NaCoF4 (Pbcn)

The starting structure is Materials Project mp-1210144.

Method
VASP relaxed the atoms and the lattice in PBE+U, with PBE PAW potentials (F, Na_pv, Co), a 520 eV cutoff, Gaussian smearing of 0.05 eV, U = 3.32 eV on Co d and 5×4×2 k-points along the computed cell's own vectors. r2SCAN was run once at that geometry, with no U, from the same starting spins. The spins are collinear and spin–orbit coupling is left out, so no moment has an orbital part. An atom's moment is the part within a sphere round it, so the atoms' moments needn't add up to the cell's. In a test, such moments on V to Ni lay typically 0.2 to 0.4 μB from measured ordered moments. In a test, a search of spin orders like the one below ended with antiparallel spins for three in four known antiferromagnets, and with parallel ones for seven in eight ferromagnets.

Computing times, on virtual CPUs of a shared server
Method | k-points | Work | Runs | Total CPU time
PBE+U (VASP) | 5×4×2 | 1 cell of 24 atoms, relaxed | 15 | 12 h
r2SCAN (VASP) | 5×4×2 | 1 cell of 24 atoms, fixed geometry | 1 | 1.7 h
A total includes any relaxation, mostly from another method's geometry, and further runs for band edges, spin states, other properties or references, whose cells and meshes can differ.

The PBE+U formation energy is against the pure elements, each relaxed by the same method but with no U on Co. It includes the fitted corrections of Wang et al. (2021) that the Materials Project uses: −0.462 eV for each F and −1.638 eV for each Co. In a test on known compounds, such values lay typically 0.05 eV per atom from measured enthalpies, and over 0.18 in one case of ten. It doesn't show whether the crystal is stable against other compounds.

Structure
The crystal is orthorhombic (Pbcn). Its 24-atom cell in POSCAR format:
NaCoF4
1.0
5.0242 0 0
0 5.6662 0
0 0 10.9524
F Na Co
16 4 4
Direct
0.1523 0.3331 0.0991
0.8477 0.6669 0.9009
0.3477 0.1669 0.5991
0.8477 0.3331 0.4009
0.6523 0.8331 0.4009
0.1523 0.6669 0.5991
0.6523 0.1669 0.9009
0.3477 0.8331 0.0991
0.2468 0.0902 0.3101
0.7532 0.9098 0.6899
0.2532 0.4098 0.8101
0.7532 0.0902 0.1899
0.7468 0.5902 0.1899
0.2468 0.9098 0.8101
0.7468 0.4098 0.6899
0.2532 0.5902 0.3101
0 0 0
0.5 0.5 0.5
0 0 0.5
0.5 0.5 0
0 0.3475 0.25
0 0.6525 0.75
0.5 0.1525 0.75
0.5 0.8475 0.25

Spin moments in μB, in the same order of atoms:
PBE+U: 0.17 −0.17 0.17 0.17 −0.17 −0.17 0.17 −0.17 −0.01 0.01 −0.01 −0.01 0.01 0.01 −0.01 0.01 0.00 0.00 0.00 0.00 3.24 −3.24 3.24 −3.24
r2SCAN: 0.18 −0.18 0.18 0.18 −0.18 −0.18 0.18 −0.18 −0.01 0.01 −0.01 −0.01 0.01 0.01 −0.01 0.01 0.00 0.00 0.00 0.00 3.20 −3.20 3.20 −3.20

Results
Property | Method and value
Net spin moment of the 24-atom cell | PBE+U gives 0.00 μB, r2SCAN gives 0.00 μB
Formation energy | PBE+U gives −2.536 eV/atom
Volume | PBE+U gives 12.99 Å³ per atom

In PBE+U the state given has antiparallel spins that cancel, and a gap at the computed k-points. Its spins started with sizes of 4 μB on Co. The crystal was first relaxed from a start with parallel spins, and two other patterns of signs were then tried at that geometry. The lower lay 71 meV per atom of Co below the first state, so it was relaxed in its turn and is the one given. The first had parallel spins, with a net moment of 16.00 μB for this cell. An order that wasn't tried may lie lower. The same was done from low starting moments on Co, which ended 132 meV per atom higher, with no moment on Co. The relaxation kept the symmetry of the atoms and their starting spins. Any distortions of under 0.02 Å were then averaged out.